Relaxed structures: SnSc2Te4

One point defect at a time was put into SnSc2Te4: Sn vacancy; Sc-on-Sn antisite. The perfect cell has 28 atoms. Its lattice was held, and the atoms relaxed.

A neutral Sn vacancy in SnSc2Te4 (R-3m), 28-atom cell, relaxed in rev-vdW-DF2 (VASP):
{"group": "R-3m", "cell": {"a": 8.435, "c": 41.702}, "sites": [["Sc", "6c", 0, 0, 0.4231], ["Sc", "18h", 0.0026, 0.5013, 0.5754], ["Sn", "9e", 0, 0.5, 0], ["Te", "6c", 0, 0, 0.1282], ["Te", "6c", 0, 0, 0.2851], ["Te", "18h", 0.0008, 0.5004, 0.7147], ["Te", "18h", 0.0012, 0.5006, 0.8723]]}

A neutral Sc-on-Sn antisite in SnSc2Te4 (R-3m), 28-atom cell, spin-polarized, relaxed in rev-vdW-DF2 (VASP):
{"group": "R-3m", "cell": {"a": 8.435, "c": 41.702}, "sites": [["Sc", "3a", 0, 0, 0], ["Sc", "6c", 0, 0, 0.4225], ["Sc", "18h", 0.0001, 0.5001, 0.575], ["Sn", "9e", 0, 0.5, 0], ["Te", "6c", 0, 0, 0.1274], ["Te", "6c", 0, 0, 0.2858], ["Te", "18h", 0.0051, 0.5026, 0.1265], ["Te", "18h", 0.0126, 0.5063, 0.712]]}
